Hexagonal V3ZnC2 from first principles

This crystal was derived from V3AlC2 (P63/mmc) by replacing Al by Zn.

How was it computed?
The geometry is from r2SCAN (500 eV cutoff) under symmetry constraints. Values from the hybrid HSE06 and PBEsol follow a separate relaxation.

Computing times, on virtual CPUs of a shared AMD EPYC server
Method | k-points | One run
r2SCAN | 12×12×2 | 43 s on 1 CPU
PBEsol | 12×12×2 | 22 s on 1 CPU
r2SCAN+rVV10 | 12×12×2 | 22 s on 1 CPU
HSE06 | 11×11×2 | 27 s on 6 CPUs
One run is the wall time to compute the 12-atom cell from scratch, at fixed geometry with those k-points, plus any analysis of its bands, orbitals and charges, which differs between methods.

The formation energy's elemental references include diamond-cubic C. The resistivity is only the part that phonons cause in a perfect, ordered crystal, by the Boltzmann equation with harmonic phonons and no thermal expansion. In tests, half of 74 compounds measured 1.1 to 2 times r2SCAN's value, or 1.2 to 2.1 times PBEsol's, in part from their defects. A quarter measured more, carbides often several times as much, and a few about a third less than was computed. The mean over directions is the inverse of the mean conductivity, and is near a polycrystal's value. HSE06 tends to make a metal's bands too wide and its moments too large, so a GGA is often nearer to measurement.

Where are the atoms?
The crystal is hexagonal (P63/mmc). Its primitive cell in POSCAR format:
V3ZnC2
1.0
2.9302 0 0
-1.4651 2.5376 0
0 0 17.5853
C Zn V
4 2 6
Direct
0.3333 0.6667 0.5706
0.6667 0.3333 0.4294
0.6667 0.3333 0.0706
0.3333 0.6667 0.9294
0 0 0.25
0 0 0.75
0 0 0
0 0 0.5
0.3333 0.6667 0.128
0.6667 0.3333 0.872
0.6667 0.3333 0.628
0.3333 0.6667 0.372

What does the calculation predict?
Property | r2SCAN | HSE06 | PBEsol
Formation energy (eV/atom) | −0.539 | −0.555 | −0.496
Volume per atom (Å³) | 10.90 | 10.75 | 10.69
Resistivity from phonons at 300 K (mean over directions), in μΩ cm | 37.9 | n/a | 33.1
Bulk modulus (GPa) | n/a | 205 | 202

It has no band gap in r2SCAN, and the states at the Fermi level are mainly V d. It has none in HSE06 either.

What is known of its stability?
At 0 K, r2SCAN finds no imaginary vibration in a supercell of 600 atoms.